Crystal record: Zr4CdSnC2 (P-6m2)

The starting structure is that of Zr2TlC (P6_3/mmc), with Tl replaced by equal parts of Cd and Sn in one ordered arrangement.

Method
The geometry is from LDA (VASP, 520 eV cutoff) under symmetry constraints. Values from the machine-learned potential SevenNet-l3i5 follow a separate relaxation.

Computing times, on virtual CPUs of a shared server
Method | k-points | One run
LDA (VASP) | 13×13×3 | 3.1 min on 1 CPU
TPSS (VASP) | 13×13×3 | 17 min on 4 CPUs
SevenNet-l3i5 | n/a | under 1 s on 1 CPU
One run is the wall time to compute the 8-atom cell from scratch, at fixed geometry with those k-points, plus any analysis of its bands, orbitals and charges, which differs between methods.

The density of states is a broadened average over interpolated bands, and can be 20% or more from the value at the Fermi level itself. The formation energy's elemental references include diamond-cubic C.

Structure
data_Zr4CdSnC2
_symmetry_space_group_name_H-M 'P-6m2'
_symmetry_Int_Tables_number 187
_cell_length_a 3.307
_cell_length_b 3.307
_cell_length_c 14.684
_cell_angle_alpha 90
_cell_angle_beta 90
_cell_angle_gamma 120
loop_
_atom_site_label
_atom_site_fract_x
_atom_site_fract_y
_atom_site_fract_z
C1 0.3333 0.6667 0.2518
Zr1 0.6667 0.3333 0.3365
Zr2 0 0 0.1683
Cd1 0.6667 0.3333 0
Sn1 0 0 0.5

Properties
Property | LDA | SevenNet-l3i5
Formation energy (eV/atom) | −0.752 | −0.700
Volume per atom (Å³) | 17.38 | 18.55
Bulk modulus (GPa) | n/a | 106
Density of states at E_F (states/eV per atom) | 0.49 | n/a

It has no band gap in LDA, and the states at the Fermi level are mainly Zr d.

Stability
At 0 K, SevenNet-l3i5 finds no imaginary vibration in a supercell of 32 atoms.